Relaxed structures: TiMoSeTe3

In TiMoSeTe3, one Se atom in 4 was replaced by P or Br. All runs used one cell of 24 atoms, in which the atoms and the lattice relaxed.

P substituting for Se in TiMoSeTe3 (P3m1), 1 in 4, relaxed in rev-vdW-DF2 (Quantum ESPRESSO):
{"group": "P3m1", "cell": {"a": 7.113, "c": 13.574}, "sites": [["Mo", "1c", "2/3", "1/3", 0.2642], ["Mo", "3d", 0.1646, 0.3293, 0.2637], ["P", "1a", 0, 0, 0.3624], ["Se", "3d", 0.0008, 0.5004, 0.3779], ["Te", "1a", 0, 0, 0.1257], ["Te", "1c", "2/3", "1/3", 0.6089], ["Te", "1c", "2/3", "1/3", 0.88], ["Te", "3d", 0.1658, 0.3317, 0.6089], ["Te", "3d", 0.167, 0.334, 0.8806], ["Te", "3d", 0.5008, 0.0015, 0.1285], ["Ti", "1a", 0, 0, 0.7466], ["Ti", "3d", 0.0002, 0.5001, 0.7445]]}

Br substituting for Se in TiMoSeTe3 (P3m1), 1 in 4, relaxed in rev-vdW-DF2 (Quantum ESPRESSO):
{"group": "P3m1", "cell": {"a": 7.138, "c": 13.659}, "sites": [["Br", "1a", 0, 0, 0.3786], ["Mo", "1c", "2/3", "1/3", 0.2573], ["Mo", "3d", 0.1699, 0.3398, 0.2593], ["Se", "3d", 0.5005, 0.0009, 0.3732], ["Te", "1a", 0, 0, 0.1272], ["Te", "1c", "2/3", "1/3", 0.6134], ["Te", "1c", "2/3", "1/3", 0.8816], ["Te", "3d", 0.0018, 0.5009, 0.1237], ["Te", "3d", 0.1666, 0.3331, 0.8812], ["Te", "3d", 0.1669, 0.3338, 0.6135], ["Ti", "1a", 0, 0, 0.7471], ["Ti", "3d", 0.5001, 0.0001, 0.7474]]}
